Relaxed structures: WMo3Se2Te6

In WMo3Se2Te6, one Se atom in 4 was replaced by P, As or Sb. All runs used one cell of 24 atoms, in which the atoms and the lattice relaxed.

P substituting for Se in WMo3Se2Te6 (Imm2), 1 in 4, relaxed in rVV10:
24
Lattice="3.5464 0.0021 -6.1191 3.5465 -0.0024 6.1192 -1.7724 -13.9365 -3.0539" pbc="T T T"
Te 1.772 -12.1 -7.15
Te 1.774 -8.784 -5.084
Se 1.774 -5.327 -5.075
Te 0.002 -12.121 -4.089
Te 3.546 -12.126 -4.087
Mo 3.571 -6.908 -4.079
Te 3.552 -1.885 -4.104
Mo 3.544 -0.032 -2.063
Se -0.012 -8.515 -2.025
Se 3.56 -8.515 -2.025
Te 0.006 -5.064 -2.016
Te 3.541 -5.064 -2.016
Te 1.776 -12.104 -1.032
Mo 1.774 -6.925 -0.975
Mo 5.32 -6.911 -0.998
Te 1.773 -1.864 -1.027
Te 5.32 -1.861 -1.035
Te 1.773 -8.827 1.043
P 1.774 -5.55 1.037
W 1.772 -0.022 1.013
W 5.32 -0.031 1.015
Mo 3.522 -6.911 2.041
Te 3.54 -1.886 2.016
Mo 3.549 -0.032 4.057

As substituting for Se in WMo3Se2Te6 (Imm2), 1 in 4, relaxed in rVV10:
24
Lattice="3.5558 -0.0031 -6.1406 3.5556 0.003 6.1405 -1.7776 -13.8425 -3.0784" pbc="T T T"
Te 1.777 -12.016 -7.187
Te 1.778 -8.758 -5.112
Se 1.778 -5.307 -5.109
Te 0 -12.032 -4.113
Te 3.556 -12.037 -4.112
Mo 3.554 -6.884 -4.09
Te 3.562 -1.881 -4.112
Mo 3.553 -0.032 -2.065
Se -0.012 -8.487 -2.041
Se 3.568 -8.487 -2.041
Te 0.005 -5.045 -2.037
Te 3.551 -5.045 -2.037
Te 1.78 -12.012 -1.046
Mo 1.778 -6.898 -1.019
Mo 5.334 -6.883 -1.012
Te 1.778 -1.861 -1.024
Te 5.334 -1.856 -1.032
Te 1.778 -8.743 1.037
As 1.778 -5.325 1.028
W 1.778 -0.022 1.02
W 5.333 -0.03 1.022
Te 3.55 -1.878 2.029
Mo 3.558 -6.882 2.051
Mo 3.558 -0.029 4.076

Sb substituting for Se in WMo3Se2Te6 (Imm2), 1 in 4, relaxed in rVV10:
24
Lattice="3.5712 -0.0072 -6.1727 3.5713 0.0053 6.1728 -1.781 -13.8196 -3.1044" pbc="T T T"
Te 1.789 -11.995 -7.23
Te 1.788 -8.789 -5.155
Se 1.788 -5.337 -5.15
Te 0.003 -12.004 -4.139
Te 3.578 -12.006 -4.139
Mo 3.529 -6.92 -4.098
Te 3.574 -1.859 -4.124
Se -0.013 -8.518 -2.059
Se 3.589 -8.518 -2.059
Te 0.007 -5.067 -2.058
Te 3.571 -5.068 -2.058
Mo 3.57 -0.02 -2.066
Te 1.791 -11.984 -1.055
Mo 1.789 -6.93 -1.083
Mo 5.36 -6.907 -1.029
Te 1.785 -1.842 -1.025
Te 5.356 -1.845 -1.031
Te 1.788 -8.697 1.031
Sb 1.789 -5.104 1.024
W 1.787 -0.013 1.029
W 5.355 -0.017 1.028
Te 3.567 -1.855 2.049
Mo 3.619 -6.914 2.076
Mo 3.572 -0.016 4.105
